Relaxed structures: BiFe2AlO6

In BiFe2AlO6, one Fe atom in 8 (site 1 of 2) was replaced by Ti or Sn. All runs used one cell of 40 atoms, in which the atoms and the lattice relaxed.

Ti substituting for Fe (site 1 of 2) in BiFe2AlO6 (R3), 1 in 8, spin-polarized, relaxed in PBE (VASP):
{"group": "R3", "cell": {"a": 10.519, "c": 14.196}, "sites": [["Al", "3a", 0, 0, 0.519], ["Al", "9b", 0.1647, 0.8309, 0.8521], ["Bi", "3a", 0, 0, 0.9884], ["Bi", "9b", 0.1684, 0.337, 0.3336], ["Fe", "3a", 0, 0, 0.7282], ["Fe", "9b", 0.0012, 0.4988, 0.2148], ["Fe", "9b", 0.004, 0.5017, 0.7295], ["O", "9b", 0.0001, 0.1661, 0.4549], ["O", "9b", 0.0013, 0.1691, 0.7902], ["O", "9b", 0.0025, 0.6677, 0.4561], ["O", "9b", 0.0152, 0.7983, 0.9451], ["O", "9b", 0.0186, 0.3064, 0.9436], ["O", "9b", 0.0335, 0.8812, 0.611], ["O", "9b", 0.1645, 0.0085, 0.1196], ["O", "9b", 0.1726, 0.1349, 0.2725], ["Ti", "3a", 0, 0, 0.2105]]}

Sn substituting for Fe (site 1 of 2) in BiFe2AlO6 (R3), 1 in 8, spin-polarized, relaxed in PBE (VASP):
{"group": "R3", "cell": {"a": 10.578, "c": 14.292}, "sites": [["Al", "3a", 0, 0, 0.5208], ["Al", "9b", 0.0042, 0.5087, 0.519], ["Bi", "3a", 0, 0, 0.9846], ["Bi", "9b", 0.1679, 0.8241, 0.3345], ["Fe", "3a", 0, 0, 0.7316], ["Fe", "9b", 0.0015, 0.4918, 0.2145], ["Fe", "9b", 0.1631, 0.3347, 0.0613], ["O", "9b", 0.0014, 0.1664, 0.4565], ["O", "9b", 0.0024, 0.6687, 0.4518], ["O", "9b", 0.0037, 0.1689, 0.7916], ["O", "9b", 0.0079, 0.8004, 0.9395], ["O", "9b", 0.0226, 0.3058, 0.9456], ["O", "9b", 0.0377, 0.8838, 0.6113], ["O", "9b", 0.1708, 0.0099, 0.1221], ["O", "9b", 0.1835, 0.7021, 0.9426], ["Sn", "3a", 0, 0, 0.2079]]}
